Relaxed structures from a DFT study of interstitial P in HfO2 (P21/c)

They can include metastable forms and reference structures, such as a clean host or a free molecule. Learned potentials proposed many of the starting structures, and made any amorphous part.

A periodic cell (Hf24O48P, charge +3), relaxed in DD-RSH-CAM:
73
Lattice="5.9776 -5.1817 -5.2301 5.9776 5.1817 -5.2301 3.3847 0 10.4407" pbc="T T T"
O 8.603 1.054 -7.178
Hf 10.276 -0.266 -6.736
Hf 7.447 -2.797 -6.468
Hf 7.201 2.416 -6.26
O 9.024 -1.672 -6.042
O 10.853 1.269 -5.352
O 6.168 -1.319 -5.244
O 6.211 4.024 -5.16
O 11.327 -1.249 -5.129
O 8.013 -3.465 -4.533
O 8.025 1.724 -4.476
Hf 9.779 2.785 -4.169
Hf 9.743 -2.372 -4.141
Hf 6.837 0.22 -3.665
Hf 11.97 0.218 -3.725
O 8.509 -0.903 -3.43
Hf 3.8 -2.634 -2.907
O 10.392 1.339 -2.758
O 5.292 1.362 -2.731
O 5.34 -3.933 -2.648
O 10.86 -1.321 -2.548
O 5.8 3.845 -2.514
O 5.689 -1.338 -2.394
O 7.668 -4.275 -1.855
O 2.518 0.868 -1.852
O 7.592 0.881 -1.862
O 12.684 0.848 -1.822
Hf 9.305 -0.221 -1.572
Hf 14.407 -0.221 -1.645
Hf 4.281 -0.055 -1.498
Hf 11.457 2.346 -1.155
Hf 6.496 -2.789 -1.063
Hf 6.486 2.413 -1.091
O 3.119 -1.791 -1.007
O 8.162 -1.707 -0.808
O 8.181 3.487 -0.828
O 9.942 1.245 -0.167
O 4.893 1.329 -0.11
O 10.47 -1.259 0.046
O 5.3 -1.213 0.134
O 7.178 -3.442 0.806
O 7.201 1.736 0.785
O 12.15 1.763 0.768
Hf 8.903 -2.381 1.05
Hf 8.907 2.817 1.032
Hf 11.085 0.145 1.449
Hf 6.003 0.227 1.492
Hf 0.96 0.228 1.555
O 7.75 -0.823 1.748
O 2.625 -0.872 1.754
O 12.838 -0.847 1.795
O 7.722 4.323 1.768
O 9.58 -3.846 2.431
O 4.447 1.341 2.463
O 9.583 1.331 2.493
O 4.929 -1.346 2.704
O 10.065 -1.307 2.656
O 10.038 3.83 2.67
O 6.722 0.833 3.414
Hf 8.477 -0.087 3.54
Hf 3.392 -0.196 3.667
Hf 5.566 2.402 4.099
O 7.453 -1.878 4.241
O 7.327 3.436 4.366
O 9.058 -3.726 4.92
O 9.113 1.24 5.099
O 4.013 1.271 5.059
O 4.512 -1.257 5.284
P 8.377 -2.373 5.398
O 6.282 1.793 6.011
Hf 7.999 2.834 6.278
Hf 5.132 0.238 6.674
O 6.838 -0.755 6.992

A periodic cell (Hf24O48P, charge +2, net moment 1 μB), relaxed in DD-RSH-CAM:
73
Lattice="5.9776 -5.1817 -5.2301 5.9776 5.1817 -5.2301 3.3847 0 10.4407" pbc="T T T"
O 8.419 0.811 -7
Hf 10.111 -0.229 -6.692
Hf 7.303 2.366 -6.305
O 8.996 -1.733 -5.942
O 10.876 1.251 -5.317
O 6.241 -1.277 -5.116
O 11.363 -1.218 -5.095
O 6.141 3.888 -5.059
O 8.189 -3.618 -4.396
O 8.068 1.745 -4.39
Hf 9.861 2.671 -4.188
Hf 9.91 -2.288 -4.104
Hf 6.914 0.199 -3.708
Hf 12.066 0.22 -3.68
Hf 6.535 -5.015 -3.572
O 8.622 -0.903 -3.403
O 5.183 -3.817 -2.669
O 5.354 1.317 -2.733
O 10.469 1.306 -2.729
O 5.834 -1.347 -2.523
O 10.944 -1.325 -2.494
O 5.732 3.841 -2.45
O 7.573 -4.328 -1.872
O 7.649 0.86 -1.822
O 12.769 0.897 -1.806
O 2.544 0.971 -1.821
Hf 4.32 -0.19 -1.56
Hf 9.356 -0.211 -1.516
Hf 14.45 -0.222 -1.507
Hf 6.472 -2.787 -1.081
Hf 6.519 2.373 -1.09
O 3.106 -1.856 -0.855
O 8.182 -1.727 -0.806
O 8.2 3.501 -0.844
O 4.999 1.34 -0.124
O 10.012 1.272 -0.13
O 5.395 -1.26 0.096
O 10.472 -1.251 0.113
P 2.715 0.13 0.304
O 7.208 -3.461 0.782
O 7.249 1.729 0.789
O 12.295 1.738 0.796
Hf 8.907 -2.364 1.079
Hf 8.941 2.809 1.085
Hf 6.048 0.227 1.504
Hf 11.135 0.222 1.508
O 2.593 -0.756 1.658
O 7.724 -0.875 1.812
O 12.849 -0.875 1.829
O 7.774 4.311 1.833
O 9.566 -3.831 2.518
O 4.442 1.337 2.476
O 9.57 1.349 2.484
O 4.831 -1.334 2.697
O 10.027 -1.322 2.711
O 10.063 3.868 2.765
O 6.747 0.878 3.388
Hf 3.382 -0.155 3.741
Hf 8.46 -0.187 3.686
Hf 5.581 -2.788 4.135
Hf 10.634 -2.73 4.084
Hf 5.589 2.38 4.141
O 7.29 -1.689 4.432
O 7.28 3.456 4.431
O 9.138 1.235 5.112
O 4.001 1.261 5.114
O 9.157 -3.908 5.165
O 4.508 -1.234 5.345
O 6.301 1.697 6.003
Hf 8.001 -2.332 6.302
Hf 7.993 2.746 6.309
Hf 5.138 0.211 6.775
O 6.874 -0.836 7.057

A periodic cell (Hf24O48P, charge +1), relaxed in DD-RSH-CAM:
73
Lattice="5.9776 -5.1817 -5.2301 5.9776 5.1817 -5.2301 3.3847 0 10.4407" pbc="T T T"
O 8.424 0.812 -7.001
Hf 10.144 -0.215 -6.709
Hf 7.259 -2.735 -6.338
Hf 7.304 2.364 -6.292
O 9.006 -1.705 -5.955
O 10.878 1.256 -5.314
O 6.24 -1.284 -5.104
O 11.375 -1.214 -5.103
O 6.058 3.827 -5.056
O 8.221 -3.545 -4.392
O 8.061 1.754 -4.384
Hf 9.855 2.711 -4.178
Hf 9.901 -2.297 -4.118
Hf 6.907 0.199 -3.701
Hf 12.055 0.225 -3.682
Hf 6.596 -5.047 -3.634
O 8.629 -0.883 -3.406
O 5.207 -3.824 -2.682
O 5.357 1.315 -2.731
O 10.467 1.321 -2.727
O 5.84 -1.346 -2.514
O 10.935 -1.316 -2.495
O 5.736 3.832 -2.456
O 7.577 -4.336 -1.859
O 2.584 1.029 -1.87
O 7.653 0.865 -1.819
O 12.765 0.901 -1.809
Hf 4.309 -0.177 -1.529
Hf 9.353 -0.212 -1.516
Hf 14.442 -0.229 -1.493
Hf 6.467 -2.8 -1.096
Hf 6.517 2.381 -1.097
O 3.129 -1.891 -0.866
O 8.184 -1.731 -0.809
O 8.211 3.493 -0.836
O 5.023 1.343 -0.122
O 10.014 1.269 -0.127
O 5.404 -1.261 0.105
O 10.465 -1.255 0.119
P 2.569 0.114 0.223
O 7.208 -3.463 0.782
O 7.259 1.73 0.79
O 12.293 1.733 0.803
Hf 8.906 -2.372 1.081
Hf 8.94 2.812 1.09
Hf 6.049 0.229 1.503
Hf 11.133 0.221 1.516
O 2.63 -0.763 1.702
O 7.731 -0.876 1.811
O 12.83 -0.889 1.834
O 7.772 4.312 1.836
O 9.574 -3.838 2.522
O 4.463 1.345 2.483
O 9.572 1.351 2.489
O 4.87 -1.325 2.708
O 10.024 -1.324 2.72
O 10.064 3.873 2.78
O 6.76 0.883 3.382
Hf 3.373 -0.157 3.723
Hf 8.46 -0.196 3.693
Hf 5.585 -2.786 4.142
Hf 5.578 2.375 4.128
O 7.29 -1.687 4.445
O 7.242 3.467 4.43
O 9.138 1.214 5.115
O 3.991 1.261 5.111
O 9.12 -3.898 5.152
O 4.51 -1.24 5.352
O 6.296 1.672 5.971
Hf 8.013 -2.344 6.326
Hf 7.969 2.738 6.327
Hf 5.142 0.209 6.774
O 6.869 -0.845 7.071

A periodic cell (Hf24O48P, net moment 1 μB), relaxed in DD-RSH-CAM:
73
Lattice="5.9776 -5.1817 -5.2301 5.9776 5.1817 -5.2301 3.3847 0 10.4407" pbc="T T T"
O 8.503 0.88 -7.023
Hf 10.236 -0.255 -6.781
Hf 7.327 -2.844 -6.347
Hf 7.304 2.405 -6.291
O 9.144 -1.929 -6.19
O 10.886 1.279 -5.384
O 11.508 -1.356 -5.198
O 6.17 3.983 -5.166
O 6.203 -1.274 -5.116
O 8.113 -3.533 -4.52
P 9.023 -0.13 -4.378
O 7.822 2.097 -4.303
Hf 9.896 -2.53 -4.246
Hf 9.727 2.864 -4.118
Hf 6.713 0.225 -3.695
Hf 11.944 0.18 -3.734
O 8.408 -1.256 -3.32
O 5.333 -3.859 -2.749
O 5.263 1.368 -2.715
O 10.435 1.392 -2.702
O 5.829 3.85 -2.556
O 5.745 -1.328 -2.496
O 10.872 -1.339 -2.508
O 7.639 0.795 -1.88
O 12.719 0.862 -1.855
O 7.64 -4.284 -1.842
O 2.473 0.797 -1.838
Hf 14.433 -0.207 -1.572
Hf 4.2 -0.235 -1.529
Hf 9.359 -0.237 -1.468
Hf 6.453 -2.809 -1.089
Hf 6.51 2.365 -1.143
O 8.228 3.418 -0.863
O 3.065 -1.738 -0.814
O 8.149 -1.693 -0.752
O 4.944 1.199 -0.135
O 10.001 1.223 -0.113
O 5.35 -1.275 0.124
O 10.471 -1.269 0.115
O 7.238 1.661 0.743
O 7.197 -3.506 0.777
O 12.296 1.706 0.777
Hf 8.904 -2.408 1.079
Hf 8.905 2.793 1.075
Hf 0.912 0.225 1.497
Hf 6.064 0.169 1.516
Hf 11.129 0.212 1.539
O 7.744 -0.918 1.831
O 12.857 -0.853 1.789
O 2.687 -0.755 1.792
O 7.705 4.277 1.789
O 9.565 -3.867 2.47
O 4.515 1.317 2.477
O 9.566 1.32 2.491
O 4.936 -1.316 2.732
O 10.055 -1.348 2.72
O 10.025 3.835 2.703
O 6.79 0.87 3.393
Hf 3.369 -0.198 3.691
Hf 8.488 -0.235 3.691
Hf 5.583 -2.806 4.127
Hf 5.605 2.362 4.125
O 7.295 -1.731 4.409
O 7.282 3.469 4.405
O 9.13 -3.907 5.08
O 9.098 1.247 5.1
O 4.031 1.255 5.087
O 4.495 -1.273 5.338
O 6.327 1.722 6.01
Hf 8.03 -2.407 6.284
Hf 8.039 2.835 6.279
Hf 5.163 0.193 6.724
O 6.877 -0.877 7.002

A periodic cell (Hf24O48P, charge -1), relaxed in DD-RSH-CAM:
73
Lattice="5.9776 -5.1817 -5.2301 5.9776 5.1817 -5.2301 3.3847 0 10.4407" pbc="T T T"
O 8.462 0.87 -7.038
Hf 10.155 -0.278 -6.734
Hf 7.325 -2.858 -6.366
O 9.167 -2.019 -6.274
Hf 7.302 2.408 -6.303
O 10.846 1.264 -5.352
O 11.505 -1.366 -5.197
O 6.167 3.987 -5.162
O 6.24 -1.274 -5.13
O 8.104 -3.579 -4.558
Hf 9.856 -2.524 -4.275
O 7.797 2.101 -4.323
P 9.163 -0.118 -4.23
Hf 9.722 2.856 -4.105
Hf 6.793 0.231 -3.721
Hf 11.914 0.179 -3.698
O 8.385 -1.348 -3.29
O 5.323 -3.851 -2.732
O 5.283 1.352 -2.733
O 10.55 1.529 -2.643
O 10.938 -1.353 -2.475
O 5.75 -1.327 -2.499
O 5.806 3.852 -2.548
O 7.639 -4.27 -1.852
O 7.63 0.808 -1.871
O 2.458 0.755 -1.842
O 12.743 0.862 -1.822
Hf 9.352 -0.221 -1.567
Hf 14.428 -0.213 -1.571
Hf 4.208 -0.24 -1.544
Hf 6.448 -2.811 -1.078
Hf 6.488 2.373 -1.147
O 8.219 3.425 -0.868
O 3.073 -1.754 -0.823
O 8.133 -1.678 -0.744
O 4.944 1.182 -0.146
O 10.003 1.226 -0.123
O 5.339 -1.287 0.135
O 10.47 -1.275 0.101
O 7.228 1.67 0.743
O 7.191 -3.512 0.77
O 12.304 1.723 0.794
Hf 8.895 -2.391 1.061
Hf 8.893 2.789 1.064
Hf 0.887 0.222 1.507
Hf 6.05 0.179 1.519
Hf 11.12 0.214 1.504
O 7.729 -0.918 1.835
O 2.664 -0.773 1.799
O 12.847 -0.845 1.774
O 7.704 4.279 1.792
O 9.566 -3.865 2.465
O 4.5 1.336 2.467
O 9.55 1.32 2.473
O 10.049 -1.347 2.702
O 4.939 -1.246 2.748
O 10.024 3.83 2.696
O 6.792 0.877 3.39
Hf 3.364 -0.189 3.687
Hf 8.499 -0.226 3.682
Hf 5.603 2.368 4.127
Hf 5.6 -2.772 4.151
O 7.321 -1.714 4.418
O 7.297 3.451 4.411
O 9.117 -3.905 5.086
O 9.105 1.242 5.088
O 4.028 1.254 5.085
O 4.489 -1.269 5.337
O 6.325 1.72 6.024
Hf 8.054 -2.399 6.292
Hf 8.04 2.832 6.293
Hf 5.16 0.19 6.722
O 6.877 -0.88 6.992

A periodic cell (Hf24O48P, charge -2, net moment 1 μB), relaxed in DD-RSH-CAM:
73
Lattice="5.9776 -5.1817 -5.2301 5.9776 5.1817 -5.2301 3.3847 0 10.4407" pbc="T T T"
O 8.487 0.913 -7.068
Hf 10.189 -0.216 -6.727
Hf 7.344 -2.841 -6.351
Hf 7.288 2.401 -6.291
O 9.167 -1.959 -6.245
O 11.047 1.314 -5.435
O 11.487 -1.329 -5.171
O 6.171 3.999 -5.16
O 6.228 -1.288 -5.113
O 8.116 -3.582 -4.567
P 9.123 0.051 -4.318
O 7.738 2.126 -4.3
Hf 9.794 -2.419 -4.206
Hf 9.719 2.8 -4.137
Hf 6.796 0.186 -3.677
Hf 11.97 0.215 -3.736
O 8.292 -1.517 -3.057
O 5.365 -3.837 -2.773
O 5.261 1.369 -2.698
O 10.578 1.501 -2.653
O 5.719 -1.308 -2.477
O 10.968 -1.328 -2.49
O 5.821 3.869 -2.532
O 7.676 -4.274 -1.857
O 2.467 0.769 -1.832
O 7.606 0.833 -1.835
O 12.775 0.883 -1.831
Hf 9.327 -0.226 -1.642
Hf 14.445 -0.202 -1.567
Hf 4.209 -0.222 -1.504
Hf 6.557 -2.756 -1.122
Hf 6.457 2.385 -1.12
O 8.212 3.436 -0.852
O 3.067 -1.766 -0.816
O 8.151 -1.585 -0.627
O 4.927 1.218 -0.117
O 10.01 1.239 -0.123
O 5.338 -1.263 0.141
O 10.519 -1.276 0.112
O 7.273 -3.494 0.779
O 7.223 1.687 0.768
O 12.317 1.718 0.783
Hf 8.927 -2.354 1.099
Hf 8.903 2.785 1.061
Hf 0.916 0.22 1.502
Hf 6.027 0.198 1.526
Hf 11.132 0.22 1.499
O 2.686 -0.796 1.803
O 12.865 -0.832 1.78
O 7.731 4.297 1.786
O 7.72 -0.904 1.875
O 9.594 -3.853 2.48
O 9.552 1.322 2.482
O 4.498 1.356 2.487
O 10.06 -1.323 2.721
O 10.034 3.831 2.704
O 4.952 -1.26 2.757
O 6.784 0.887 3.411
Hf 3.386 -0.197 3.689
Hf 8.484 -0.217 3.699
Hf 5.603 -2.781 4.148
Hf 5.604 2.392 4.134
O 7.312 -1.704 4.435
O 7.315 3.457 4.413
O 9.128 -3.899 5.074
O 9.092 1.235 5.1
O 4.046 1.26 5.094
O 4.498 -1.264 5.343
O 6.337 1.733 6.039
Hf 8.053 -2.394 6.299
Hf 8.056 2.835 6.312
Hf 5.171 0.201 6.726
O 6.873 -0.877 7.008

A periodic cell (Hf24O48P, charge -3), relaxed in DD-RSH-CAM:
73
Lattice="5.9776 -5.1817 -5.2301 5.9776 5.1817 -5.2301 3.3847 0 10.4407" pbc="T T T"
O 8.49 0.937 -7.106
Hf 10.218 -0.164 -6.723
Hf 7.353 -2.84 -6.352
Hf 7.262 2.385 -6.294
O 9.156 -1.927 -6.225
O 11.181 1.358 -5.527
O 11.492 -1.315 -5.169
O 6.156 4.006 -5.173
O 6.237 -1.296 -5.105
O 8.103 -3.576 -4.564
P 9.174 0.156 -4.379
O 7.636 2.144 -4.283
Hf 9.71 -2.336 -4.163
Hf 9.703 2.72 -4.19
Hf 11.985 0.245 -3.788
Hf 6.837 0.17 -3.67
O 5.385 -3.85 -2.828
O 8.186 -1.676 -2.84
O 5.254 1.355 -2.691
O 10.595 1.483 -2.65
O 5.688 -1.3 -2.482
O 10.962 -1.325 -2.488
O 5.82 3.863 -2.531
O 7.688 -4.312 -1.864
O 12.796 0.907 -1.86
O 2.468 0.765 -1.826
O 7.609 0.847 -1.845
Hf 9.317 -0.24 -1.667
Hf 14.439 -0.202 -1.575
Hf 4.208 -0.228 -1.485
Hf 6.699 -2.684 -1.198
Hf 6.428 2.381 -1.111
O 3.042 -1.784 -0.821
O 8.207 3.422 -0.846
O 8.143 -1.451 -0.494
O 4.903 1.238 -0.108
O 10.017 1.23 -0.128
O 10.543 -1.294 0.125
O 5.327 -1.248 0.132
O 7.337 -3.494 0.757
O 7.221 1.667 0.764
O 12.332 1.698 0.764
Hf 8.94 -2.335 1.133
Hf 8.893 2.775 1.054
Hf 0.929 0.197 1.491
Hf 5.996 0.197 1.524
Hf 11.144 0.217 1.493
O 2.69 -0.834 1.797
O 12.869 -0.841 1.783
O 7.727 4.291 1.776
O 7.69 -0.927 1.93
O 9.611 -3.858 2.478
O 9.544 1.312 2.476
O 4.486 1.359 2.487
O 10.059 -1.318 2.732
O 10.022 3.821 2.703
O 4.97 -1.265 2.773
O 6.779 0.897 3.41
Hf 3.393 -0.222 3.677
Hf 8.467 -0.221 3.707
Hf 5.605 -2.789 4.142
Hf 5.596 2.389 4.131
O 7.309 3.461 4.413
O 7.303 -1.696 4.459
O 9.13 -3.896 5.045
O 9.063 1.225 5.092
O 4.051 1.253 5.088
O 4.494 -1.275 5.348
O 6.343 1.723 6.043
Hf 8.059 -2.396 6.301
Hf 8.066 2.825 6.318
Hf 5.173 0.196 6.724
O 6.852 -0.899 7.019

A periodic cell (Hf24O48P, net moment 1 μB), relaxed in DD-RSH-CAM:
73
Lattice="5.9776 -5.1817 -5.2301 5.9776 5.1817 -5.2301 3.3847 0 10.4407" pbc="T T T"
O 8.417 0.798 -6.995
Hf 10.137 -0.219 -6.712
Hf 7.279 -2.728 -6.346
Hf 7.31 2.37 -6.308
O 9.005 -1.69 -5.914
O 10.887 1.252 -5.308
O 6.24 -1.284 -5.095
O 11.383 -1.213 -5.09
O 6.198 3.726 -5.122
O 8.236 -3.52 -4.379
O 8.088 1.728 -4.394
Hf 9.857 2.71 -4.185
Hf 9.904 -2.283 -4.102
Hf 6.526 -5.075 -3.691
Hf 6.897 0.21 -3.706
Hf 12.064 0.226 -3.673
O 8.629 -0.881 -3.386
O 5.17 -3.81 -2.667
O 5.366 1.32 -2.732
O 10.474 1.323 -2.723
O 5.839 -1.342 -2.511
O 10.942 -1.309 -2.478
O 5.72 3.813 -2.439
O 7.552 -4.348 -1.861
O 2.595 1.037 -1.881
O 7.66 0.875 -1.817
O 12.777 0.913 -1.804
Hf 4.295 -0.171 -1.525
Hf 9.348 -0.211 -1.509
Hf 14.462 -0.22 -1.463
Hf 6.459 -2.813 -1.112
Hf 6.509 2.377 -1.099
O 3.148 -1.894 -0.88
O 8.177 -1.731 -0.808
O 8.202 3.498 -0.826
O 5.02 1.347 -0.118
O 10.009 1.275 -0.128
O 5.407 -1.256 0.109
O 10.453 -1.252 0.126
P 2.57 0.135 0.28
O 7.213 -3.468 0.779
O 7.259 1.727 0.796
O 12.298 1.717 0.805
Hf 8.898 -2.368 1.085
Hf 8.941 2.824 1.094
Hf 6.043 0.23 1.506
Hf 11.123 0.215 1.537
O 2.632 -0.792 1.711
O 7.718 -0.879 1.815
O 12.701 -0.974 1.929
O 7.767 4.306 1.854
O 9.587 -3.831 2.504
O 4.461 1.347 2.488
O 9.559 1.356 2.49
O 4.871 -1.323 2.713
O 9.989 -1.32 2.735
O 10.074 3.881 2.751
O 6.759 0.889 3.382
Hf 3.351 -0.154 3.713
Hf 8.456 -0.194 3.712
Hf 5.581 -2.786 4.147
Hf 5.587 2.374 4.146
O 7.25 3.481 4.436
O 7.277 -1.678 4.458
O 9.154 -3.853 5.114
O 9.15 1.195 5.111
O 3.989 1.264 5.103
O 4.508 -1.235 5.345
O 6.309 1.684 5.967
Hf 8.017 -2.346 6.334
Hf 7.993 2.823 6.315
Hf 5.154 0.226 6.763
O 6.871 -0.846 7.067

A periodic cell (Hf24O48P, charge +4, atomic moments summing to 0.8 μB), relaxed in r2SCAN:
73
Lattice="5.9776 -5.1817 -5.2301 5.9776 5.1817 -5.2301 3.3847 0 10.4407" pbc="T T T"
O 8.503 0.851 -7.043
Hf 10.205 -0.236 -6.803
Hf 7.284 -2.814 -6.338
Hf 7.3 2.356 -6.345
O 9.019 -1.743 -6.087
O 10.882 1.243 -5.348
O 11.346 -1.244 -5.175
O 6.185 -1.271 -5.15
O 6.237 3.94 -5.143
O 7.988 -3.435 -4.428
O 8.01 1.755 -4.417
Hf 9.707 -2.355 -4.262
Hf 9.776 2.639 -4.312
Hf 6.742 -4.932 -3.787
Hf 6.853 0.192 -3.733
Hf 11.859 0.154 -3.644
O 8.622 -0.832 -3.48
O 5.299 1.329 -2.76
O 5.305 -3.833 -2.744
O 10.407 1.352 -2.738
O 10.895 -1.449 -2.561
O 5.83 3.856 -2.555
O 5.805 -1.329 -2.544
O 7.624 -4.369 -1.87
O 12.707 0.862 -1.864
O 2.49 0.836 -1.777
O 7.583 0.805 -1.817
Hf 9.294 -0.237 -1.559
Hf 14.468 -0.206 -1.564
Hf 4.229 -0.213 -1.541
Hf 6.424 -2.735 -1.156
Hf 6.427 2.356 -1.168
O 3.083 -1.784 -0.869
O 8.165 3.385 -0.912
O 8.164 -1.745 -0.816
O 4.894 1.248 -0.146
O 9.973 1.235 -0.125
O 5.408 -1.304 0.077
O 10.495 -1.247 0.09
O 7.299 -3.653 0.66
O 7.216 1.741 0.74
O 12.271 1.728 0.764
Hf 8.997 -2.304 1.098
Hf 8.989 2.633 1.112
Hf 6.158 0.228 1.382
Hf 11.178 0.175 1.519
O 2.694 -0.755 1.6
O 7.783 4.357 1.603
O 7.716 -0.924 1.787
O 12.883 -0.878 1.76
O 4.289 1.14 2.349
O 9.549 -3.868 2.458
O 9.568 1.255 2.498
O 4.792 -1.252 2.643
O 10.037 -1.342 2.709
P 3.602 -0.212 2.717
O 9.995 3.795 2.738
O 6.7 0.88 3.298
Hf 8.451 -0.221 3.7
Hf 5.556 -2.825 4.173
Hf 5.648 2.382 4.169
O 7.208 -1.681 4.404
O 7.318 3.461 4.353
Hf 2.505 0.035 5.027
O 9.068 -3.929 5.069
O 9.111 1.25 5.073
O 4.038 1.339 5.146
O 4.376 -1.219 5.445
O 6.362 1.707 6.002
Hf 8.018 -2.36 6.273
Hf 8.082 2.789 6.274
Hf 5.224 0.204 6.778
O 6.886 -0.872 7.024
